Relaxed structures: FeCo2B

The amount of Mn in FeCo2B was varied, by putting it in place of one Fe atom in cells of 32 and 16 atoms. In each cell the atoms and the lattice relaxed.

Mn substituting for Fe in FeCo2B (Pnma), 12.5% Mn, spin-polarized, relaxed in PBEsol (VASP):
32
Lattice="-5.2253 0 -4.3531 5.2169 0 -4.3433 -0.0042 -6.4755 -4.3482" pbc="T T T"
Fe 0.1 -4.857 -10.335
Fe -2.502 -4.857 -9.263
Co -0.967 -2.875 -9.335
Mn 2.704 -4.857 -9.212
B 0.591 -1.623 -9.037
B -0.612 -4.857 -8.364
Co -4.256 -6.117 -8.074
Co 0.922 -6.129 -8.049
Co 0.922 -3.584 -8.049
Co -1.661 -6.116 -7.161
Co -1.661 -3.597 -7.161
Co 3.551 -6.121 -7.148
Co 3.551 -3.592 -7.148
Fe -0.122 -1.609 -7.069
B -3.212 -4.857 -6.872
B 2 -4.857 -6.878
B -2.021 -1.638 -6.177
B 3.2 -1.6 -6.172
Fe 0.114 -4.857 -5.967
Co -3.583 -2.888 -5.895
Co 1.654 -2.869 -5.892
Co -3.567 -0.369 -5.897
Co 1.639 -0.35 -5.89
Co -0.938 -2.881 -4.98
Co -0.963 -0.363 -4.987
Co 4.283 -0.357 -4.975
B 0.595 -1.614 -4.689
B -0.587 -4.857 -3.994
Fe -2.725 -1.63 -3.805
Fe 2.496 -1.608 -3.8
Co 0.969 -3.596 -3.721
Fe -0.118 -1.629 -2.721

Mn substituting for Fe in FeCo2B (Pnma), 25% Mn, spin-polarized, relaxed in PBEsol (VASP):
16
Lattice="0.0074 0 4.3556 5.2206 0 0.0088 0 6.4808 0" pbc="T T T"
B 4.633 1.62 0.352
Fe 2.504 4.861 0.549
Co 0.948 0.344 0.647
Co 0.948 2.897 0.647
Co 3.563 0.354 1.544
Co 3.563 2.886 1.544
Fe 5.109 4.861 1.64
B 2.013 1.62 1.82
B 3.209 4.861 2.533
Fe 0.119 1.62 2.723
Co 1.655 3.599 2.814
Co 1.655 6.122 2.814
Co 4.288 3.6 3.722
Co 4.288 6.121 3.722
Mn 2.72 1.62 3.827
B 0.608 4.861 4.017
